Relaxed structures: MoTiTe4

One point defect at a time was put into MoTiTe4: Mo vacancy; Te-on-Ti antisite; Li interstitial. The perfect cell has 24 atoms. Its lattice was held, and the atoms relaxed.

A neutral Mo vacancy in MoTiTe4 (P-6m2), 24-atom cell, relaxed in r2SCAN+rVV10 (VASP):
{"group": "P-6m2", "cell": {"a": 7.292, "c": 14.006}, "sites": [["Mo", "3k", 0.5038, 0.0077, 0.5], ["Te", "2g", 0, 0, 0.1281], ["Te", "2i", "2/3", "1/3", 0.3714], ["Te", "6n", 0.0001, 0.5, 0.128], ["Te", "6n", 0.1675, 0.3351, 0.3776], ["Ti", "1e", "2/3", "1/3", 0], ["Ti", "3j", 0.1664, 0.3328, 0]]}

A neutral Te-on-Ti antisite in MoTiTe4 (P-6m2), 24-atom cell, relaxed in r2SCAN+rVV10 (VASP):
24
Lattice="7.2918 0 0 -3.6459 6.3149 0 0 0 14.0059" pbc="T T T"
Ti 5.449 0.963 0.015
Te 1.813 1.891 0.015
Ti 0.05 4.103 0.015
Ti 3.57 4.111 0.015
Te -1.836 5.113 1.714
Te 1.808 5.226 1.842
Te -0.3 2.141 2.007
Te 3.916 2.148 2.008
Te 1.807 1.038 5.257
Te 5.456 1.022 5.276
Te -0.018 4.199 5.256
Te 3.635 4.196 5.256
Mo -0.011 2.094 7.018
Mo 3.628 2.091 7.018
Mo -1.839 5.249 7.018
Mo 1.81 5.23 7.018
Te 1.807 1.038 8.779
Te 5.456 1.022 8.76
Te -0.018 4.199 8.78
Te 3.635 4.196 8.78
Te -0.3 2.141 12.029
Te 3.916 2.148 12.028
Te 1.808 5.226 12.194
Te -1.836 5.113 12.323

A neutral Te-on-Ti antisite in MoTiTe4 (P-6m2), 24-atom cell, relaxed in rev-vdW-DF2 (VASP):
24
Lattice="7.2468 0 0 -3.6234 6.2759 0 0 0 13.77" pbc="T T T"
Ti 5.421 0.959 0.015
Te 1.797 1.83 0.015
Ti 0.041 4.071 0.015
Ti 3.554 4.071 0.015
Te -1.826 5.098 1.742
Te 1.797 5.188 1.849
Te -0.289 2.138 2.035
Te 3.884 2.138 2.035
Te 1.797 1.034 5.118
Te 5.421 1.013 5.145
Te -0.018 4.175 5.117
Te 3.613 4.175 5.117
Mo -0.009 2.083 6.9
Mo 3.604 2.083 6.9
Mo -1.826 5.219 6.9
Mo 1.797 5.194 6.9
Te 1.797 1.034 8.682
Te 5.421 1.013 8.655
Te -0.018 4.175 8.683
Te 3.613 4.175 8.683
Te -0.289 2.138 11.765
Te 3.884 2.138 11.765
Te 1.797 5.188 11.951
Te -1.826 5.098 12.058

A neutral Li interstitial in MoTiTe4 (P-6m2), 24-atom cell, relaxed in r2SCAN+rVV10 (VASP):
{"group": "P3m1", "cell": {"a": 7.292, "c": 14.006}, "sites": [["Li", "1b", "1/3", "2/3", 0.761], ["Mo", "1a", 0, 0, 0.4955], ["Mo", "3d", 0.5009, 0.0017, 0.4943], ["Te", "1a", 0, 0, 0.132], ["Te", "1a", 0, 0, 0.8753], ["Te", "1c", "2/3", "1/3", 0.3679], ["Te", "1c", "2/3", "1/3", 0.6212], ["Te", "3d", 0.0005, 0.5002, 0.1317], ["Te", "3d", 0.1663, 0.3326, 0.3688], ["Te", "3d", 0.1667, 0.3334, 0.6195], ["Te", "3d", 0.5028, 0.0055, 0.8776], ["Ti", "1c", "2/3", "1/3", 0.0064], ["Ti", "3d", 0.1659, 0.3317, 0.0047]]}

A neutral Li interstitial in MoTiTe4 (P-6m2), 24-atom cell, relaxed in rev-vdW-DF2 (VASP):
{"group": "P3m1", "cell": {"a": 7.247, "c": 13.77}, "sites": [["Li", "1b", "1/3", "2/3", 0.7582], ["Mo", "1a", 0, 0, 0.4948], ["Mo", "3d", 0.501, 0.002, 0.4946], ["Te", "1a", 0, 0, 0.1352], ["Te", "1a", 0, 0, 0.8718], ["Te", "1c", "2/3", "1/3", 0.3646], ["Te", "1c", "2/3", "1/3", 0.6254], ["Te", "3d", 0.0009, 0.5004, 0.1351], ["Te", "3d", 0.1658, 0.3316, 0.6228], ["Te", "3d", 0.1667, 0.3334, 0.3653], ["Te", "3d", 0.5034, 0.0067, 0.8748], ["Ti", "1c", "2/3", "1/3", 0.0069], ["Ti", "3d", 0.1659, 0.3317, 0.0048]]}
